Relaxed structures: Cu9ZnGa2

In Cu9ZnGa2, every Cu atom was replaced by Co or Au. Each began in the structure of Cu9ZnGa2, and the atoms and the lattice relaxed within its symmetry.

Cu9ZnGa2 (P4/mmm), relaxed in LDA (VASP):
{"group": "P4/mmm", "cell": {"a": 3.591, "c": 10.761}, "sites": [["Cu", "1a", 0, 0, 0], ["Cu", "2e", 0, 0.5, 0.5], ["Cu", "2g", 0, 0, 0.3329], ["Cu", "4i", 0, 0.5, 0.1658], ["Ga", "2h", 0.5, 0.5, 0.3322], ["Zn", "1c", 0.5, 0.5, 0]]}

Au9ZnGa2 (P4/mmm), unstable to distortion according to a learned potential, relaxed in LDA (VASP):
{"group": "P4/mmm", "cell": {"a": 4.004, "c": 12.132}, "sites": [["Au", "1a", 0, 0, 0], ["Au", "2e", 0, 0.5, 0.5], ["Au", "2g", 0, 0, 0.3314], ["Au", "4i", 0, 0.5, 0.164], ["Ga", "2h", 0.5, 0.5, 0.3325], ["Zn", "1c", 0.5, 0.5, 0]]}

Co9ZnGa2 (P4/mmm), held on the lattice of Cu9ZnGa2, spin-polarized, relaxed in PBEsol (GPAW):
{"group": "P4/mmm", "cell": {"a": 3.638, "c": 10.914}, "sites": [["Co", "1a", 0, 0, 0], ["Co", "2e", 0, 0.5, 0.5], ["Co", "2g", 0, 0, 0.3341], ["Co", "4i", 0, 0.5, 0.1652], ["Ga", "2h", 0.5, 0.5, 0.3334], ["Zn", "1c", 0.5, 0.5, 0]]}
